Li2MnCoO3 (P212121)

The starting structure is that of Na2Mn2O3 (P212121), with the Mn on one of its sites replaced by Co, and Na replaced by Li.

VASP relaxed the atoms and the lattice in PBE+U, with PBE PAW potentials (Li_sv, O, Mn_pv, Co), a 520 eV cutoff, Gaussian smearing of 0.05 eV, U = 3.9 eV on Mn d, U = 3.32 eV on Co d and 4×4×3 k-points along the computed cell's own vectors. r2SCAN was run once at that geometry, with no U, from the same starting spins. The spins are collinear and spin–orbit coupling is left out, so no moment has an orbital part. An atom's moment is the part within a sphere round it, so the atoms' moments needn't add up to the cell's. In a test, such moments on V to Ni lay typically 0.2 to 0.4 μB from measured ordered moments. In a test, a search of spin orders like the one below ended with antiparallel spins for three in four known antiferromagnets, and with parallel ones for seven in eight ferromagnets.

Computing times, on virtual CPUs of a shared server
Method | k-points | Work | Runs | Total CPU time
PBE+U (VASP) | 4×4×3 | 1 cell of 28 atoms, relaxed | 7 | 5.1 h
r2SCAN (VASP) | 4×4×3 | 1 cell of 28 atoms, fixed geometry | 1 | 65 min
A total includes any relaxation, mostly from another method's geometry, and further runs for band edges, spin states, other properties or references, whose cells and meshes can differ.

The PBE+U formation energy is against the pure elements, each relaxed by the same method but with no U on Mn or Co. It includes the fitted corrections of Wang et al. (2021) that the Materials Project uses: −0.687 eV for each O, −1.668 eV for each Mn and −1.638 eV for each Co. In a test on known compounds, such values lay typically 0.05 eV per atom from measured enthalpies, and over 0.18 in one case of ten. It doesn't show whether the crystal is stable against other compounds.

The crystal is orthorhombic (P212121). Its 28-atom cell in extended XYZ format, in Å:
28
Lattice="5.985 0 0 0 6.0221 0 0 0 8.4949" pbc="T T T"
Li 1.381 1.484 1.995
Li 1.612 4.538 6.242
Li 5.979 3.167 4.162
Li 2.998 2.855 8.41
Li 4.373 1.527 6.5
Li 4.604 4.495 2.253
Li 0.006 0.156 0.085
Li 2.987 5.866 4.333
O 5.962 4.626 7.369
O 2.969 4.408 1.126
O 3.016 1.397 3.122
O 0.023 1.614 5.373
O 3 3.023 6.385
O 5.977 2.999 2.138
O 0.007 6.01 2.109
O 4.496 4.507 4.277
O 1.489 1.496 8.466
O 1.504 4.526 4.218
O 2.985 0.012 6.357
O 4.481 1.515 0.029
Mn 2.979 3.035 4.282
Mn 3.006 0.023 8.46
Mn 0.013 2.988 0.035
Mn 5.972 5.999 4.213
Co 1.377 4.494 2.209
Co 4.369 4.539 6.286
Co 1.616 1.528 6.457
Co 4.608 1.483 2.038

Spin moments in μB, in the same order of atoms:
PBE+U: 0.00 0.00 0.00 0.00 0.00 0.00 0.00 0.00 −0.03 −0.03 −0.03 −0.03 −0.05 −0.05 −0.05 0.01 0.01 0.01 −0.05 0.01 4.49 4.49 4.49 4.49 −2.60 −2.60 −2.60 −2.60
r2SCAN: 0.00 0.00 0.00 0.00 0.00 0.00 0.00 0.00 −0.02 −0.02 −0.02 −0.02 −0.05 −0.05 −0.05 0.03 0.03 0.03 −0.05 0.03 4.34 4.34 4.34 4.34 −2.51 −2.51 −2.51 −2.51

Net spin moment of the 28-atom cell: PBE+U gives 8.00 μB, r2SCAN gives 8.00 μB
Formation energy: PBE+U gives −1.812 eV/atom
Volume: PBE+U gives 10.93 Å³ per atom

In PBE+U the state given has antiparallel spins that don't cancel, and a gap at the computed k-points. Its spins started with sizes of 5 μB on Mn and 4 μB on Co. The crystal was first relaxed from a start with parallel spins, and two other patterns of signs were then tried at that geometry. The lower lay 95 meV per atom of Co or Mn below the first state, so it was relaxed in its turn and is the one given. The first had parallel spins, with a net moment of 32.00 μB for this cell. An order that wasn't tried may lie lower. The relaxation kept the symmetry of the atoms and their starting spins. Any distortions of under 0.02 Å were then averaged out.